Crystal record: Ni2Au3CuSn6 (P-31m)

The starting structure is that of NiAuSn2 (P-3m1), with 1/3 of the Ni replaced by Cu in one ordered arrangement.

How was it computed?
Our DFT code relaxed the cell in r2SCAN, with our DFT code's soft PAW datasets, plane waves to 500 eV, Gaussian smearing of 0.1 eV. That geometry also served for the hybrid HSE06 (our DFT code). A copy was also relaxed with PBEsol (our DFT code).

Computing times, on virtual CPUs of a shared AMD EPYC server
Method | k-points | One run
r2SCAN (our DFT code) | 5×5×6 | 70 s on 1 CPU
r2SCAN (VASP) | 5×5×6 | not given
PBEsol (our DFT code) | 5×5×6 | 49 s on 1 CPU
r2SCAN (our DFT code, second run) | 5×5×6 | 43 s on 1 CPU
HSE06 (our DFT code) | 5×5×6 | 2.5 min on 8 CPUs
HSE12 (our DFT code) | 5×5×6 | 74 s on 8 CPUs
One run is the wall time to compute the 12-atom cell from scratch, at fixed geometry with those k-points, plus any analysis of its bands, orbitals and charges, which differs between methods.

The properties listed below are for a state with no moment on Ni. HSE06 tends to make a metal's bands too wide and its moments too large, so a GGA is often nearer to measurement. The density of states is a broadened average over interpolated bands, and can be 20% or more from the value at the Fermi level itself.

What does the calculation predict?
Property | r2SCAN | HSE06 | PBEsol
Formation energy (eV/atom) | −0.161 | n/a | −0.239
Volume per atom (Å³) | 19.84 | n/a | 19.52
Bulk modulus (GPa) | n/a | n/a | 105
Density of states within 0.4 eV of E_F (states/eV per atom) | 0.38 | 0.31 | 0.40

It has no band gap in r2SCAN. It has none in HSE06 or HSE12 either.

What is known of its stability?
At 0 K, PBEsol finds no imaginary vibration at the zone centre.

Where are the atoms?
The crystal is trigonal (P-31m). Its primitive cell in JSON:
{"lattice_angstrom": [[7.1912, 0.0, 0.0], [-3.5956, 6.2278, 0.0], [0.0, 0.0, 5.3147]], "species": ["Ni", "Ni", "Cu", "Sn", "Sn", "Sn", "Sn", "Sn", "Sn", "Au", "Au", "Au"], "fractional": [[0.3333, 0.6667, 0.0], [0.6667, 0.3333, 0.0], [0.0, 0.0, 0.0], [0.661, 0.0, 0.2138], [0.661, 0.661, 0.7862], [0.0, 0.661, 0.2138], [0.0, 0.339, 0.7862], [0.339, 0.339, 0.2138], [0.339, 0.0, 0.7862], [0.3333, 0.6667, 0.5], [0.6667, 0.3333, 0.5], [0.0, 0.0, 0.5]]}